Relaxed structures: Ag3In

Biaxial strain was applied to Ag3In in the (0001) plane. Positive strain is tensile. The atoms and the rest of the lattice relaxed, so that the only stress is the imposed one.

Ag3In (P-3m1), relaxed in LAK (VASP):
{"group": "P-3m1", "cell": {"a": 3.128, "c": 9.892}, "sites": [["Ag", "1b", 0, 0, 0.5], ["Ag", "2d", "1/3", "2/3", 0.2603], ["In", "1a", 0, 0, 0]]}

Ag3In (P-3m1), relaxed in LDA (SIESTA):
{"group": "P-3m1", "cell": {"a": 2.951, "c": 9.319}, "sites": [["Ag", "1b", 0, 0, 0.5], ["Ag", "2d", "1/3", "2/3", 0.259], ["In", "1a", 0, 0, 0]]}

Ag3In (P-3m1), -2.4% biaxial strain in the (0001) plane, relaxed in r2SCAN (VASP):
{"group": "P-3m1", "cell": {"a": 2.955, "c": 9.712}, "sites": [["Ag", "1b", 0, 0, 0.5], ["Ag", "2d", "1/3", "2/3", 0.2599], ["In", "1a", 0, 0, 0]]}

Ag3In (P-3m1), -2.4% biaxial strain in the (0001) plane, relaxed in PBEsol (VASP):
{"group": "P-3m1", "cell": {"a": 2.919, "c": 9.571}, "sites": [["Ag", "1b", 0, 0, 0.5], ["Ag", "2d", "1/3", "2/3", 0.2591], ["In", "1a", 0, 0, 0]]}

Ag3In (P-3m1), -2.4% biaxial strain in the (0001) plane, relaxed in LAK (VASP):
{"group": "P-3m1", "cell": {"a": 3.052, "c": 10.149}, "sites": [["Ag", "1b", 0, 0, 0.5], ["Ag", "2d", "1/3", "2/3", 0.2626], ["In", "1a", 0, 0, 0]]}

Ag3In (P-3m1), -2.4% biaxial strain in the (0001) plane, relaxed in LDA (SIESTA):
{"group": "P-3m1", "cell": {"a": 2.88, "c": 9.504}, "sites": [["Ag", "1b", 0, 0, 0.5], ["Ag", "2d", "1/3", "2/3", 0.2595], ["In", "1a", 0, 0, 0]]}

Ag3In (P-3m1), -1.2% biaxial strain in the (0001) plane, relaxed in r2SCAN (VASP):
{"group": "P-3m1", "cell": {"a": 2.991, "c": 9.608}, "sites": [["Ag", "1b", 0, 0, 0.5], ["Ag", "2d", "1/3", "2/3", 0.2594], ["In", "1a", 0, 0, 0]]}

Ag3In (P-3m1), -1.2% biaxial strain in the (0001) plane, relaxed in PBEsol (VASP):
{"group": "P-3m1", "cell": {"a": 2.955, "c": 9.472}, "sites": [["Ag", "1b", 0, 0, 0.5], ["Ag", "2d", "1/3", "2/3", 0.2587], ["In", "1a", 0, 0, 0]]}

Ag3In (P-3m1), -1.2% biaxial strain in the (0001) plane, relaxed in LAK (VASP):
{"group": "P-3m1", "cell": {"a": 3.089, "c": 10.026}, "sites": [["Ag", "1b", 0, 0, 0.5], ["Ag", "2d", "1/3", "2/3", 0.262], ["In", "1a", 0, 0, 0]]}

Ag3In (P-3m1), -1.2% biaxial strain in the (0001) plane, relaxed in LDA (SIESTA):
{"group": "P-3m1", "cell": {"a": 2.916, "c": 9.41}, "sites": [["Ag", "1b", 0, 0, 0.5], ["Ag", "2d", "1/3", "2/3", 0.2592], ["In", "1a", 0, 0, 0]]}

Ag3In (P-3m1), +1.2% biaxial strain in the (0001) plane, relaxed in r2SCAN (VASP):
{"group": "P-3m1", "cell": {"a": 3.064, "c": 9.423}, "sites": [["Ag", "1b", 0, 0, 0.5], ["Ag", "2d", "1/3", "2/3", 0.2589], ["In", "1a", 0, 0, 0]]}

Ag3In (P-3m1), +1.2% biaxial strain in the (0001) plane, relaxed in PBEsol (VASP):
{"group": "P-3m1", "cell": {"a": 3.027, "c": 9.298}, "sites": [["Ag", "1b", 0, 0, 0.5], ["Ag", "2d", "1/3", "2/3", 0.2584], ["In", "1a", 0, 0, 0]]}

Ag3In (P-3m1), +1.2% biaxial strain in the (0001) plane, relaxed in LAK (VASP):
{"group": "P-3m1", "cell": {"a": 3.164, "c": 9.81}, "sites": [["Ag", "1b", 0, 0, 0.5], ["Ag", "2d", "1/3", "2/3", 0.26], ["In", "1a", 0, 0, 0]]}

Ag3In (P-3m1), +1.2% biaxial strain in the (0001) plane, relaxed in LDA (SIESTA):
{"group": "P-3m1", "cell": {"a": 2.987, "c": 9.227}, "sites": [["Ag", "1b", 0, 0, 0.5], ["Ag", "2d", "1/3", "2/3", 0.2588], ["In", "1a", 0, 0, 0]]}

Ag3In (P-3m1), +2.4% biaxial strain in the (0001) plane, relaxed in r2SCAN (VASP):
{"group": "P-3m1", "cell": {"a": 3.1, "c": 9.333}, "sites": [["Ag", "1b", 0, 0, 0.5], ["Ag", "2d", "1/3", "2/3", 0.2588], ["In", "1a", 0, 0, 0]]}

Ag3In (P-3m1), +2.4% biaxial strain in the (0001) plane, relaxed in PBEsol (VASP):
{"group": "P-3m1", "cell": {"a": 3.062, "c": 9.206}, "sites": [["Ag", "1b", 0, 0, 0.5], ["Ag", "2d", "1/3", "2/3", 0.2581], ["In", "1a", 0, 0, 0]]}

Ag3In (P-3m1), +2.4% biaxial strain in the (0001) plane, relaxed in LAK (VASP):
{"group": "P-3m1", "cell": {"a": 3.202, "c": 9.746}, "sites": [["Ag", "1b", 0, 0, 0.5], ["Ag", "2d", "1/3", "2/3", 0.2598], ["In", "1a", 0, 0, 0]]}

Ag3In (P-3m1), +2.4% biaxial strain in the (0001) plane, relaxed in LDA (SIESTA):
{"group": "P-3m1", "cell": {"a": 3.022, "c": 9.133}, "sites": [["Ag", "1b", 0, 0, 0.5], ["Ag", "2d", "1/3", "2/3", 0.2586], ["In", "1a", 0, 0, 0]]}

Ag3In (P-3m1), +2.4% biaxial strain in the (0001) plane, other dimensions held, relaxed in r2SCAN (VASP):
{"group": "P-3m1", "cell": {"a": 3.1, "c": 9.512}, "sites": [["Ag", "1b", 0, 0, 0.5], ["Ag", "2d", "1/3", "2/3", 0.26], ["In", "1a", 0, 0, 0]]}

Ag3In (P-3m1), +2.4% biaxial strain in the (0001) plane, other dimensions held, relaxed in PBEsol (VASP):
{"group": "P-3m1", "cell": {"a": 3.062, "c": 9.38}, "sites": [["Ag", "1b", 0, 0, 0.5], ["Ag", "2d", "1/3", "2/3", 0.2592], ["In", "1a", 0, 0, 0]]}

Ag3In (P-3m1), +2.4% biaxial strain in the (0001) plane, other dimensions held, relaxed in LAK (VASP):
{"group": "P-3m1", "cell": {"a": 3.202, "c": 9.898}, "sites": [["Ag", "1b", 0, 0, 0.5], ["Ag", "2d", "1/3", "2/3", 0.2603], ["In", "1a", 0, 0, 0]]}

Ag3In (P-3m1), +2.4% biaxial strain in the (0001) plane, other dimensions held, relaxed in LDA (SIESTA):
{"group": "P-3m1", "cell": {"a": 3.022, "c": 9.318}, "sites": [["Ag", "1b", 0, 0, 0.5], ["Ag", "2d", "1/3", "2/3", 0.2596], ["In", "1a", 0, 0, 0]]}
